Relaxed structures: InAl5N3As3

The amount of Sb in InAl5N3As3 was varied, by putting it in place of one As atom (site 2 of 3) in cells of 36 and 24 atoms. In each cell the atoms and the lattice relaxed.

Sb substituting for As (site 2 of 3) in InAl5N3As3 (Cm), 11.1% Sb, relaxed in r2SCAN:
36
Lattice="6.6946 5.4699 -0.003 -6.6946 5.4699 0.003 -2.1634 0 8.3413" pbc="T T T"
In 3.786 3.65 0.282
In -2.881 5.47 0.253
In 3.786 7.29 0.282
Al 0.161 1.83 0.765
Al 0.168 5.47 0.762
Al 0.161 9.11 0.765
As -5.166 5.47 1.384
As 1.503 3.647 1.463
As 1.503 7.293 1.463
N -1.367 1.818 1.863
N -1.355 5.47 1.882
N -1.367 9.122 1.863
Al 5.191 5.47 2.747
Al -1.416 3.637 2.814
Al -1.416 7.303 2.814
Al -4.565 5.47 3.709
Al 1.951 3.636 3.839
Al 1.951 7.304 3.839
As -3.308 3.61 4.28
As 3.314 5.47 4.27
As -3.308 7.329 4.28
Sb -6.759 5.47 4.914
As -0.103 3.653 4.965
As -0.103 7.286 4.965
Al -0.167 5.47 6.489
Al -0.192 1.889 6.579
Al -0.192 9.051 6.579
Al -3.131 3.642 6.71
Al 3.561 5.47 6.695
Al -3.131 7.298 6.71
N -2.197 1.854 7.24
N -2.189 5.47 7.231
N -2.197 9.086 7.24
N -4.985 3.626 7.402
N 1.7 5.47 7.393
N -4.985 7.314 7.402

Sb substituting for As (site 2 of 3) in InAl5N3As3 (Cm), 11.1% Sb, relaxed in PBEsol:
36
Lattice="6.6689 5.4405 -0.0042 -6.6689 5.4405 0.0042 -2.1566 0 8.3747" pbc="T T T"
In -2.876 5.44 0.248
In 3.762 3.63 0.271
In 3.762 7.251 0.271
Al 0.158 1.821 0.763
Al 0.167 5.44 0.761
Al 0.158 9.06 0.763
As -5.144 5.44 1.411
As 1.5 3.627 1.495
As 1.5 7.254 1.495
N -1.376 1.81 1.856
N -1.362 5.44 1.878
N -1.376 9.071 1.856
Al 5.167 5.44 2.716
Al -1.406 3.617 2.783
Al -1.406 7.263 2.783
Al -4.548 5.44 3.743
Al 1.922 3.615 3.885
Al 1.922 7.266 3.885
As -3.271 3.583 4.302
As 3.318 5.44 4.289
As -3.271 7.298 4.302
Sb -6.761 5.44 4.923
As -0.148 3.632 4.987
As -0.148 7.249 4.987
Al -0.166 5.44 6.549
Al -0.188 1.875 6.635
Al -0.188 9.006 6.635
Al -3.096 3.626 6.739
Al 3.574 5.44 6.725
Al -3.096 7.255 6.739
N -2.176 1.84 7.265
N -2.167 5.44 7.257
N -2.176 9.041 7.265
N -4.963 3.61 7.419
N 1.699 5.44 7.411
N -4.963 7.271 7.419

Sb substituting for As (site 2 of 3) in InAl5N3As3 (Cm), 16.7% Sb, relaxed in r2SCAN:
24
Lattice="6.7156 -1.8271 -0.0041 0.0003 -7.3072 0.0001 2.1717 -3.6535 -8.3632" pbc="T T T"
In 6.005 -10.951 -8.09
In 5.958 -7.316 -8.099
Al 2.331 -9.132 -7.59
Al 2.327 -5.483 -7.599
As 3.702 -3.655 -6.968
As 3.673 -7.306 -6.903
N 7.519 -10.954 -6.486
N 7.512 -7.315 -6.511
Al 7.398 -5.496 -5.617
Al 7.461 -9.119 -5.543
Al 4.302 -3.642 -4.635
Al 4.119 -7.32 -4.522
As 5.568 -9.092 -4.069
As 5.535 -5.522 -4.088
As 2.068 -7.313 -3.381
Sb 2.109 -3.648 -3.429
Al 1.98 -5.549 -1.768
Al 1.975 -1.758 -1.758
Al 5.733 -9.136 -1.63
Al 5.745 -5.478 -1.649
N 6.678 -7.331 -1.101
N 6.674 -3.631 -1.107
N 3.891 -5.488 -0.949
N 3.879 -1.819 -0.932

Sb substituting for As (site 2 of 3) in InAl5N3As3 (Cm), 16.7% Sb, relaxed in PBEsol:
24
Lattice="6.7064 -1.8066 -0.0013 0.0001 -7.2261 0.001 2.1654 -3.6119 -8.4146" pbc="T T T"
In 5.935 -7.235 -8.151
In 5.979 -10.828 -8.146
Al 2.318 -9.026 -7.639
Al 2.315 -5.425 -7.649
As 3.695 -3.614 -6.985
As 3.671 -7.224 -6.914
N 7.482 -7.235 -6.567
N 7.486 -10.829 -6.54
Al 7.38 -5.433 -5.691
Al 7.441 -9.018 -5.622
Al 4.303 -3.599 -4.646
Al 4.086 -7.237 -4.521
As 5.589 -8.975 -4.08
As 5.558 -5.473 -4.098
Sb 2.085 -3.604 -3.474
As 2.013 -7.236 -3.412
Al 1.981 -5.486 -1.735
Al 5.764 -5.417 -1.651
Al 1.979 -1.74 -1.721
Al 5.747 -9.035 -1.633
N 6.684 -7.243 -1.105
N 6.681 -3.597 -1.112
N 3.889 -5.425 -0.974
N 3.879 -1.801 -0.955
